Relaxed structures: W2SSe3

The amount of Sb in W2SSe3 was varied, by putting it in place of one Se atom (site 1 of 3) in cells of 24 and 12 atoms. In each cell the atoms and the lattice relaxed.

Sb substituting for Se (site 1 of 3) in W2SSe3 (Pmn21), 8.33% Sb, relaxed in PBE+D3(BJ) (VASP) (doubtful):
24
Lattice="3.2537 -0.0055 5.6422 -3.2537 -0.0055 5.6422 0 -12.7235 0.0126" pbc="T T T"
W 0.007 -12.669 0.94
Se -0.004 -4.691 0.943
Se 0.002 -8.083 0.956
W -1.627 -12.691 3.776
W 1.627 -12.677 3.774
Se -1.627 -8.087 3.762
Se 1.627 -8.082 3.761
Se -1.627 -4.684 3.778
Se 1.627 -4.693 3.784
Se -0.009 -10.963 4.705
W -0.004 -6.396 4.711
S 0.003 -1.472 4.699
W -0.007 -12.674 6.583
Se -0.002 -8.088 6.598
Se 0.004 -4.696 6.585
S -1.627 -11.18 7.533
S 1.627 -11.175 7.544
W -1.627 -6.381 7.532
W 1.627 -6.389 7.536
Sb -1.627 -1.967 7.528
Se 1.627 -1.673 7.52
Se 0.009 -10.968 10.347
S -0.003 -1.477 10.341
W 0.004 -6.401 10.353

Sb substituting for Se (site 1 of 3) in W2SSe3 (Pmn21), 16.7% Sb, relaxed in PBE+D3(BJ) (VASP):
12
Lattice="3.2104 0 0 0 -0.0021 5.6581 0 -13.0471 0.0044" pbc="T T T"
W 0 -12.904 0.919
Se 0 -8.29 0.943
Se 0 -4.884 0.922
S 1.605 -11.414 1.896
W 1.605 -6.579 1.886
Sb 1.605 -1.975 1.929
W 1.605 -12.935 3.792
Se 1.605 -8.29 3.754
Se 1.605 -4.88 3.776
Se 0 -11.186 4.727
W 0 -6.597 4.714
S 0 -1.409 4.722
